Cubic YFe4Co3O12 from first principles

The starting structure is that of YFe4Cu3O12 (Im-3), with Cu replaced by Co.

VASP relaxed the atoms and the lattice in PBE+U, with PBE PAW potentials (O, Fe_pv, Co, Y_sv), a 520 eV cutoff, Gaussian smearing of 0.05 eV, U = 5.3 eV on Fe d, U = 3.32 eV on Co d and 4×4×4 k-points along the computed cell's own vectors. r2SCAN was run once at that geometry, with no U, from the same starting spins. The spins are collinear and spin–orbit coupling is left out, so no moment has an orbital part. An atom's moment is the part within a sphere round it, so the atoms' moments needn't add up to the cell's. In a test, such moments on V to Ni lay typically 0.2 to 0.4 μB from measured ordered moments. In a test, a search of spin orders like the one below ended with antiparallel spins for three in four known antiferromagnets, and with parallel ones for seven in eight ferromagnets.

Computing times, on virtual CPUs of a shared Intel Xeon server
Method | k-points | Work | Runs | Total CPU time
PBE+U (VASP) | 4×4×4 | 1 cell of 20 atoms, relaxed | 10 | 3 h
r2SCAN (VASP) | 4×4×4 | 1 cell of 20 atoms, fixed geometry | 1 | 3.6 h
A total includes any relaxation, mostly from another method's geometry, and further runs for band edges, spin states, other properties or references, whose cells and meshes can differ.

The PBE+U formation energy is against the pure elements, each relaxed by the same method but with no U on Fe or Co. It includes the fitted corrections of Wang et al. (2021) that the Materials Project uses: −0.687 eV for each O, −2.256 eV for each Fe and −1.638 eV for each Co. In a test on known compounds, such values lay typically 0.05 eV per atom from measured enthalpies, and over 0.18 in one case of ten. It doesn't show whether the crystal is stable against other compounds.

The crystal is cubic (Im-3). Its 20-atom cell in extended XYZ format, in Å:
20
Lattice="-3.7277 3.7277 3.7277 3.7277 -3.7277 3.7277 3.7277 3.7277 -3.7277" pbc="T T T"
O 5.151 0 1.242
O -1.424 3.728 2.486
O 1.424 3.728 2.486
O 2.304 0 1.242
O 0 1.242 5.151
O 3.728 2.486 -1.424
O 3.728 2.486 1.424
O 0 1.242 2.304
O 1.242 5.151 0
O 2.486 -1.424 3.728
O 2.486 1.424 3.728
O 1.242 2.304 0
Fe 1.864 -1.864 1.864
Fe 1.864 1.864 1.864
Fe 1.864 1.864 -1.864
Fe -1.864 1.864 1.864
Co 0 3.728 0
Co 3.728 0 0
Co 0 0 3.728
Y 0 0 0

Spin moments in μB, in the same order of atoms:
PBE+U: 0.03 0.03 0.16 0.16 0.16 0.16 0.03 0.03 0.03 0.03 0.16 0.16 4.28 4.28 4.28 −4.22 −1.97 −1.97 −1.97 −0.03
r2SCAN: 0.02 0.02 0.18 0.18 0.18 0.18 0.02 0.02 0.02 0.02 0.18 0.18 4.06 4.06 4.06 −3.96 −1.87 −1.87 −1.87 −0.04

Property | Method and value
Net spin moment of the 20-atom cell | PBE+U gives 4.00 μB, r2SCAN gives 3.94 μB
Formation energy | PBE+U gives −1.767 eV/atom
Volume | PBE+U gives 10.36 Å³ per atom

In PBE+U the state given has antiparallel spins that don't cancel, and a gap at the computed k-points. Its spins started with sizes of 5 μB on Fe and 0.6 μB on Co. The crystal was first relaxed from a start with parallel spins, and two other patterns of signs were then tried at that geometry. The lower lay 50 meV per atom of Co or Fe below the first state, so it was relaxed in its turn and is the one given. The first had parallel spins, with a net moment of 26.00 μB for this cell. An order that wasn't tried may lie lower. The relaxation kept the symmetry of the atoms and their starting spins. Any distortions of under 0.02 Å were then averaged out.